Relaxed structures: Al2Se3S2

A uniaxial stress strained Al2Se3S2 along [010]. Positive strain is tensile. Indices refer to the conventional cell of the ordered crystal (Cm). On the tetragonal axes of the simpler crystal in which Se and S aren't told apart, [010] is of the type <001>. The atoms and the rest of the lattice relaxed, so that the only stress is the imposed one.

Al2Se3S2 (Cm), relaxed in HSE06 (VASP):
{"group": "Cm", "cell": {"a": 10.43, "b": 6.224, "c": 7.346, "beta": 134.47}, "sites": [["Al", "4b", 0.003, 0.2504, 0.4941], ["S", "2a", 0.1458, 0, 0.4716], ["S", "2a", 0.3365, 0, 0.189], ["Se", "2a", 0.193, 0.5, 0.8533], ["Se", "2a", 0.3379, 0.5, 0.5241], ["Se", "2a", 0.4808, 0.5, 0.9738]]}

Al2Se3S2 (Cm), -2% uniaxial strain along [010], relaxed in HSE06 (VASP):
{"group": "Cm", "cell": {"a": 10.508, "b": 6.1, "c": 7.407, "beta": 134.38}, "sites": [["Al", "4b", 0.0035, 0.2505, 0.4949], ["S", "2a", 0.144, 0, 0.4681], ["S", "2a", 0.3355, 0, 0.19], ["Se", "2a", 0.1949, 0.5, 0.8534], ["Se", "2a", 0.3394, 0.5, 0.5276], ["Se", "2a", 0.4793, 0.5, 0.9712]]}

Al2Se3S2 (Cm), -2% uniaxial strain along [010], relaxed in PBEsol (GPAW):
{"group": "Cm", "cell": {"a": 10.042, "b": 6.107, "c": 7.101, "beta": 134.96}, "sites": [["Al", "4b", 0.0005, 0.25, 0.4918], ["S", "2a", 0.1672, 0, 0.4904], ["S", "2a", 0.3263, 0, 0.1579], ["Se", "2a", 0.001, 0, 0.0002], ["Se", "2a", 0.1858, 0.5, 0.8656], ["Se", "2a", 0.3188, 0.5, 0.5022]]}

Al2Se3S2 (Cm), -2% uniaxial strain along [010], relaxed in r2SCAN (VASP):
{"group": "Cm", "cell": {"a": 10.422, "b": 6.103, "c": 7.355, "beta": 134.79}, "sites": [["Al", "4b", 0.0015, 0.2502, 0.493], ["S", "2a", 0.1497, 0, 0.4736], ["S", "2a", 0.3313, 0, 0.1794], ["Se", "2a", 0.1904, 0.5, 0.8535], ["Se", "2a", 0.3351, 0.5, 0.5199], ["Se", "2a", 0.4906, 0.5, 0.9876]]}

Al2Se3S2 (Cm), -1% uniaxial strain along [010], relaxed in HSE06 (VASP):
{"group": "Cm", "cell": {"a": 10.468, "b": 6.162, "c": 7.375, "beta": 134.44}, "sites": [["Al", "4b", 0.0032, 0.2505, 0.4944], ["S", "2a", 0.1448, 0, 0.4697], ["S", "2a", 0.3358, 0, 0.1893], ["Se", "2a", 0.1939, 0.5, 0.8533], ["Se", "2a", 0.3387, 0.5, 0.5259], ["Se", "2a", 0.4804, 0.5, 0.973]]}

Al2Se3S2 (Cm), -1% uniaxial strain along [010], relaxed in PBEsol (GPAW):
{"group": "Cm", "cell": {"a": 10.01, "b": 6.17, "c": 7.079, "beta": 134.97}, "sites": [["Al", "4b", 0.0005, 0.25, 0.4917], ["S", "2a", 0.1678, 0, 0.492], ["S", "2a", 0.327, 0, 0.1581], ["Se", "2a", 0.0012, 0, 0.0005], ["Se", "2a", 0.1847, 0.5, 0.8652], ["Se", "2a", 0.3183, 0.5, 0.5008]]}

Al2Se3S2 (Cm), -1% uniaxial strain along [010], relaxed in r2SCAN (VASP):
{"group": "Cm", "cell": {"a": 10.381, "b": 6.165, "c": 7.326, "beta": 134.82}, "sites": [["Al", "4b", 0.0013, 0.2501, 0.4928], ["S", "2a", 0.1505, 0, 0.4753], ["S", "2a", 0.3318, 0, 0.1791], ["Se", "2a", 0.1893, 0.5, 0.8533], ["Se", "2a", 0.3343, 0.5, 0.5181], ["Se", "2a", 0.4914, 0.5, 0.9886]]}

Al2Se3S2 (Cm), +1% uniaxial strain along [010], relaxed in HSE06 (VASP):
{"group": "Cm", "cell": {"a": 10.398, "b": 6.287, "c": 7.322, "beta": 134.5}, "sites": [["Al", "4b", 0.0029, 0.2504, 0.4938], ["S", "2a", 0.1462, 0, 0.4727], ["S", "2a", 0.3368, 0, 0.1889], ["Se", "2a", 0.1922, 0.5, 0.8529], ["Se", "2a", 0.3375, 0.5, 0.5229], ["Se", "2a", 0.4816, 0.5, 0.975]]}

Al2Se3S2 (Cm), +1% uniaxial strain along [010], relaxed in PBEsol (GPAW):
{"group": "Cm", "cell": {"a": 9.955, "b": 6.294, "c": 7.041, "beta": 134.97}, "sites": [["Al", "4b", 0.0005, 0.25, 0.4915], ["S", "2a", 0.1687, 0, 0.4945], ["S", "2a", 0.3283, 0, 0.1589], ["Se", "2a", 0.0017, 0, 0.001], ["Se", "2a", 0.1827, 0.5, 0.864], ["Se", "2a", 0.3177, 0.5, 0.4985]]}

Al2Se3S2 (Cm), +1% uniaxial strain along [010], relaxed in r2SCAN (VASP):
{"group": "Cm", "cell": {"a": 10.31, "b": 6.289, "c": 7.276, "beta": 134.84}, "sites": [["Al", "4b", 0.0012, 0.2501, 0.4924], ["S", "2a", 0.1521, 0, 0.4787], ["S", "2a", 0.3331, 0, 0.1791], ["Se", "2a", 0.1873, 0.5, 0.8528], ["Se", "2a", 0.3329, 0.5, 0.515], ["Se", "2a", 0.4921, 0.5, 0.9895]]}

Al2Se3S2 (Cm), +2% uniaxial strain along [010], relaxed in HSE06 (VASP):
{"group": "Cm", "cell": {"a": 10.371, "b": 6.349, "c": 7.301, "beta": 134.52}, "sites": [["Al", "4b", 0.0028, 0.2504, 0.4935], ["S", "2a", 0.1465, 0, 0.474], ["S", "2a", 0.3375, 0, 0.1892], ["Se", "2a", 0.1914, 0.5, 0.8525], ["Se", "2a", 0.3371, 0.5, 0.5217], ["Se", "2a", 0.4819, 0.5, 0.9756]]}

Al2Se3S2 (Cm), +2% uniaxial strain along [010], relaxed in PBEsol (GPAW):
{"group": "Cm", "cell": {"a": 9.933, "b": 6.357, "c": 7.026, "beta": 134.97}, "sites": [["Al", "4b", 0.0005, 0.25, 0.4914], ["S", "2a", 0.1688, 0, 0.4955], ["S", "2a", 0.3289, 0, 0.1595], ["Se", "2a", 0.0019, 0, 0.0012], ["Se", "2a", 0.1817, 0.5, 0.8633], ["Se", "2a", 0.3176, 0.5, 0.4977]]}

Al2Se3S2 (Cm), +2% uniaxial strain along [010], relaxed in r2SCAN (VASP):
{"group": "Cm", "cell": {"a": 10.282, "b": 6.352, "c": 7.256, "beta": 134.85}, "sites": [["Al", "4b", 0.0012, 0.2501, 0.4923], ["S", "2a", 0.1526, 0, 0.4801], ["S", "2a", 0.3338, 0, 0.1793], ["Se", "2a", 0.1864, 0.5, 0.8524], ["Se", "2a", 0.3325, 0.5, 0.5137], ["Se", "2a", 0.4924, 0.5, 0.9899]]}

Al2Se3S2 (Cm), +2% uniaxial strain along [010], other dimensions held, relaxed in HSE06 (VASP):
{"group": "Cm", "cell": {"a": 10.428, "b": 6.349, "c": 7.343, "beta": 134.48}, "sites": [["Al", "4b", 0.0032, 0.2504, 0.4941], ["S", "2a", 0.1438, 0, 0.471], ["S", "2a", 0.3383, 0, 0.1924], ["Se", "2a", 0.1921, 0.5, 0.8511], ["Se", "2a", 0.3394, 0.5, 0.5245], ["Se", "2a", 0.48, 0.5, 0.9729]]}

Al2Se3S2 (Cm), +2% uniaxial strain along [010], other dimensions held, relaxed in PBEsol (GPAW):
{"group": "Cm", "cell": {"a": 9.981, "b": 6.357, "c": 7.059, "beta": 134.97}, "sites": [["Al", "4b", 0.0005, 0.25, 0.4914], ["S", "2a", 0.1666, 0, 0.4926], ["S", "2a", 0.3287, 0, 0.1613], ["Se", "2a", 0.0016, 0, 0.001], ["Se", "2a", 0.1826, 0.5, 0.8621], ["Se", "2a", 0.3195, 0.5, 0.5]]}

Al2Se3S2 (Cm), +2% uniaxial strain along [010], other dimensions held, relaxed in r2SCAN (VASP):
{"group": "Cm", "cell": {"a": 10.342, "b": 6.352, "c": 7.299, "beta": 134.84}, "sites": [["Al", "4b", 0.0013, 0.2501, 0.4925], ["S", "2a", 0.1499, 0, 0.477], ["S", "2a", 0.334, 0, 0.182], ["Se", "2a", 0.1874, 0.5, 0.851], ["Se", "2a", 0.3348, 0.5, 0.5167], ["Se", "2a", 0.4912, 0.5, 0.9885]]}
